Relaxed structures: Hf3Ti2Ga3

One point defect at a time was put into Hf3Ti2Ga3: Ti vacancy; Hf-on-Ti antisite; Ga-on-Hf antisite. The perfect cell has 32 atoms. Its lattice was held, and the atoms relaxed.

A neutral Ti vacancy in Hf3Ti2Ga3 (P63/mcm), 32-atom cell, relaxed in PBEsol:
{"group": "P312", "cell": {"a": 7.783, "c": 10.777}, "sites": [["Ga", "6l", 0.3311, 0.0664, 0.6262], ["Ga", "6l", 0.3352, 0.0715, 0.1237], ["Hf", "6l", 0.0909, 0.4239, 0.3745], ["Hf", "6l", 0.0929, 0.4288, 0.8753], ["Ti", "1b", 0, 0, 0.5], ["Ti", "1e", "2/3", "1/3", 0], ["Ti", "1f", "2/3", "1/3", 0.5], ["Ti", "2g", 0, 0, 0.2387], ["Ti", "2i", "2/3", "1/3", 0.2512]]}

A neutral Hf-on-Ti antisite in Hf3Ti2Ga3 (P63/mcm), 32-atom cell, spin-polarized, relaxed in PBEsol:
{"group": "P312", "cell": {"a": 7.783, "c": 10.777}, "sites": [["Ga", "6l", 0.3338, 0.0675, 0.6242], ["Ga", "6l", 0.3381, 0.0687, 0.1288], ["Hf", "1a", 0, 0, 0], ["Hf", "6l", 0.0926, 0.4261, 0.3756], ["Hf", "6l", 0.0926, 0.4249, 0.8745], ["Ti", "1b", 0, 0, 0.5], ["Ti", "1e", "2/3", "1/3", 0], ["Ti", "1f", "2/3", "1/3", 0.5], ["Ti", "2g", 0, 0, 0.2554], ["Ti", "2i", "2/3", "1/3", 0.2523]]}

A neutral Ga-on-Hf antisite in Hf3Ti2Ga3 (P63/mcm), 32-atom cell, relaxed in PBEsol:
{"group": "Amm2", "cell": {"a": 10.777, "b": 13.481, "c": 7.783}, "sites": [["Ga", "2a", 0, 0, 0.3954], ["Ga", "2a", 0, 0, 0.7561], ["Ga", "2b", 0.5, 0, 0.4076], ["Ga", "4c", 0.2606, 0, 0.5941], ["Ga", "4d", 0, 0.2036, 0.7969], ["Ga", "4e", 0.5, 0.1995, 0.8024], ["Ga", "8f", 0.2482, 0.2005, 0.2008], ["Hf", "2b", 0.5, 0, 0.7701], ["Hf", "4c", 0.2518, 0, 0.2416], ["Hf", "4d", 0, 0.1173, 0.1131], ["Hf", "4e", 0.5, 0.122, 0.1256], ["Hf", "8f", 0.2487, 0.1192, 0.8802], ["Ti", "8f", 0.1257, 0.1657, 0.4992], ["Ti", "8f", 0.3735, 0.1695, 0.5007]]}
